Relaxed structures: CoAl

Films of CoAl with (10-10) faces were cut to different thicknesses. Each has the bulk's composition, and bare surfaces. Indices refer to the conventional cell of the ordered crystal (R-3m). On the cubic axes of the simpler crystal in which Al and Co aren't told apart, (10-10) is of the type {211}. The in-plane lattice was held at the bulk's, and all atoms relaxed.

The (10-10) surface of CoAl (R-3m), 3.9 Å film, spin-polarized, relaxed in PBE (Quantum ESPRESSO):
10
Lattice="2.7111 0 0 0 11.6686 0 0 0 16.133" pbc="T T F"
Al 0 10.229 6.717
Al 1.356 2.027 6.852
Co 1.356 8.23 7.024
Co 0 3.976 7.268
Co 1.356 0 8.066
Al 1.356 5.834 8.066
Co 0 7.693 8.865
Co 1.356 3.439 9.109
Al 1.356 9.641 9.281
Al 0 1.44 9.416

The (10-10) surface of CoAl (R-3m), 4.7 Å film, spin-polarized, relaxed in PBE (Quantum ESPRESSO):
12
Lattice="2.7111 0 0 0 11.6686 0 0 0 16.9162" pbc="T T F"
Co 1.356 8.555 6.505
Al 1.356 6.011 6.915
Al 0 10.434 7.275
Al 1.356 2.108 7.376
Co 0 4.093 7.474
Co 0 7.646 8.206
Co 1.356 0.133 8.71
Co 1.356 3.686 9.442
Al 0 5.671 9.54
Al 1.356 9.013 9.641
Al 0 1.768 10.001
Co 0 10.893 10.411

The (10-10) surface of CoAl (R-3m), 5.5 Å film, spin-polarized, relaxed in PBE (Quantum ESPRESSO):
14
Lattice="2.7111 0 0 0 11.6686 0 0 0 17.6995" pbc="T T F"
Al 1.356 2.002 6.501
Co 1.356 8.137 6.962
Al 0 10.142 7.024
Co 0 3.851 7.411
Al 1.356 5.825 7.906
Co 1.356 0.063 8.174
Al 0 1.945 8.85
Co 0 7.779 8.85
Co 1.356 3.826 9.526
Al 1.356 9.734 9.793
Co 0 0.039 10.288
Al 0 5.416 10.676
Co 1.356 7.421 10.737
Al 1.356 1.887 11.198

The (10-10) surface of CoAl (R-3m), 6.3 Å film, spin-polarized, relaxed in PBE (Quantum ESPRESSO):
16
Lattice="2.7111 0 0 0 11.6686 0 0 0 18.4827" pbc="T T F"
Al 1.356 2.094 6.689
Al 0 10.434 6.836
Co 1.356 8.433 7.173
Co 0 3.94 7.448
Al 1.356 5.948 7.584
Co 1.356 0.223 8.225
Co 0 7.531 8.993
Al 0 2.057 9.167
Al 1.356 9.612 9.316
Co 1.356 4.138 9.489
Co 0 11.446 10.258
Al 0 5.721 10.899
Co 1.356 7.728 11.035
Co 0 3.236 11.31
Al 1.356 1.234 11.646
Al 0 9.575 11.794
